SrMnAs (P4/nmm)

This crystal was derived from BaMnP (P4/nmm) by replacing P by As, then replacing Ba by Sr.

How was it computed?
Our DFT code relaxed the cell in rVV10, with our DFT code's soft PAW datasets, plane waves to 420 eV, Gaussian smearing of 0.1 eV. A copy was also relaxed with the hybrid HSE06+D3(BJ) (our DFT code) and r2SCAN+D3(BJ) (our DFT code).

Computing times, on virtual CPUs of a shared AMD EPYC server
Method | k-points | One run
rVV10 (our DFT code) | 10×10×4 | 60 s on 1 CPU
r2SCAN+D3(BJ) (our DFT code) | 10×10×4 | 74 s on 1 CPU
HSE06+D3(BJ) (our DFT code) | 8×8×3 | 63 s on 6 CPUs
PBEsol+DMFT (w2dynamics) | 10×10×4 | not given
One run is the wall time to compute the 6-atom cell from scratch, at fixed geometry with those k-points, plus any analysis of its bands, orbitals and charges, which differs between methods. DMFT's k-points and times are for primitive cells, which can have fewer atoms, and one run covers its bands and all the iterations of its loop.

The formation energy's elemental references include antiferromagnetic fcc Mn. HSE06+D3(BJ) (our DFT code): In tests on layered crystals, this functional made a layer's own lattice about 1% too small, and put the layers about 3% too close. HSE06+D3(BJ) tends to make a metal's bands too wide and its moments too large, so a GGA is often nearer to measurement. Bulk SrMnAs was computed with parallel spins. At its relaxed geometry under rVV10, the lower of two antiparallel starts ends about 25 meV per magnetic atom lower, so the moment, gap and stability given are not the ground state's. The geometry comes from the rVV10 functional, which tends to make lattice constants too large, by up to about 3%.

Where are the atoms?
The crystal is tetragonal (P4/nmm). Its primitive cell in fractional coordinates:
a, b, c = 3.926, 3.926, 9.336 Å; α, β, γ = 90°, 90°, 90°
As 0.5 0 0.8412
As 0 0.5 0.1588
Mn 0 0 0
Mn 0.5 0.5 0
Sr 0.5 0 0.3127
Sr 0 0.5 0.6873

What is known of its stability?
At 0 K, rVV10 finds no imaginary vibration at the zone centre.

What does the calculation predict?
Property | Method and value
Formation energy (eV/atom) | rVV10 gives −0.494
Spin moment per atom (μB) | rVV10 gives 0.64, HSE06+D3(BJ) gives 1.34, r2SCAN+D3(BJ) gives 1.32
Volume per atom (Å³) | rVV10 gives 23.98
Bulk modulus (GPa) | rVV10 gives 39

It has no band gap in rVV10. It has none in HSE06+D3(BJ) either. The hybrid HSE06+D3(BJ) in the program VASP has no result, as it failed a test of convergence. Dynamical mean-field theory (PBEsol+DMFT in w2dynamics; U = 6 eV and J = 0.76 eV on Mn d; a static U of 2 eV on As p) describes the paramagnet at 600 K. Such results depend on U and J, and some true Mott insulators stay metals. The paramagnet is a bad metal, in which d electrons of Mn scatter too strongly to form quasiparticles, so it has no mass enhancement. It has unscreened d moments of up to 3.0 μB.